Relaxed structures: Ba2SrWO6

In Ba2SrWO6, every O atom was replaced by S or Se. Each began in the structure of Ba2SrWO6, and the atoms and the lattice relaxed within its symmetry.

Ba2SrWO6 (C2/m), relaxed in SG4 (VASP):
{"group": "C2/m", "cell": {"a": 10.364, "b": 6.001, "c": 6.115, "beta": 124.8}, "sites": [["Ba", "4i", 0.2471, 0, 0.7376], ["O", "4i", 0.2183, 0.5, 0.7984], ["O", "8j", 0.0456, 0.2732, 0.3282], ["Sr", "2a", 0, 0, 0], ["W", "2d", 0, 0.5, 0.5]]}

Ba2SrWS6 (C2/m), unstable to distortion according to a learned potential, relaxed in PBEsol (VASP):
{"group": "C2/m", "cell": {"a": 11.982, "b": 6.958, "c": 7.379, "beta": 123.04}, "sites": [["Ba", "4i", 0.2384, 0, 0.7284], ["S", "4i", 0.221, 0.5, 0.8098], ["S", "8j", 0.0569, 0.2614, 0.3341], ["Sr", "2a", 0, 0, 0], ["W", "2d", 0, 0.5, 0.5]]}

Ba2SrWS6 (C2/m), unstable to distortion according to a learned potential, relaxed in r2SCAN (VASP):
{"group": "C2/m", "cell": {"a": 12.236, "b": 7.096, "c": 7.424, "beta": 123.75}, "sites": [["Ba", "4i", 0.2413, 0, 0.73], ["S", "4i", 0.2217, 0.5, 0.8078], ["S", "8j", 0.0523, 0.2646, 0.3302], ["Sr", "2a", 0, 0, 0], ["W", "2d", 0, 0.5, 0.5]]}

Ba2SrWS6 (C2/m), unstable to distortion according to a learned potential, relaxed in SG4 (VASP):
{"group": "C2/m", "cell": {"a": 11.951, "b": 6.943, "c": 7.379, "beta": 122.9}, "sites": [["Ba", "4i", 0.2372, 0, 0.7274], ["S", "4i", 0.2208, 0.5, 0.8085], ["S", "8j", 0.0569, 0.2611, 0.3341], ["Sr", "2a", 0, 0, 0], ["W", "2d", 0, 0.5, 0.5]]}

Ba2SrWSe6 (C2/m), unstable to distortion according to a learned potential, relaxed in PBEsol (VASP):
{"group": "C2/m", "cell": {"a": 12.363, "b": 7.185, "c": 7.771, "beta": 122.32}, "sites": [["Ba", "4i", 0.2335, 0, 0.7292], ["Se", "4i", 0.2213, 0.5, 0.8129], ["Se", "8j", 0.0623, 0.257, 0.3375], ["Sr", "2a", 0, 0, 0], ["W", "2d", 0, 0.5, 0.5]]}

Ba2SrWSe6 (C2/m), unstable to distortion according to a learned potential, relaxed in r2SCAN (VASP):
{"group": "C2/m", "cell": {"a": 12.686, "b": 7.381, "c": 7.782, "beta": 123.27}, "sites": [["Ba", "4i", 0.2392, 0, 0.729], ["Se", "4i", 0.2223, 0.5, 0.8129], ["Se", "8j", 0.0567, 0.2615, 0.3329], ["Sr", "2a", 0, 0, 0], ["W", "2d", 0, 0.5, 0.5]]}

Ba2SrWSe6 (C2/m), unstable to distortion according to a learned potential, relaxed in SG4 (VASP):
{"group": "C2/m", "cell": {"a": 12.307, "b": 7.154, "c": 7.784, "beta": 122.08}, "sites": [["Ba", "4i", 0.2312, 0, 0.7286], ["Se", "4i", 0.2209, 0.5, 0.8112], ["Se", "8j", 0.0629, 0.2564, 0.3381], ["Sr", "2a", 0, 0, 0], ["W", "2d", 0, 0.5, 0.5]]}
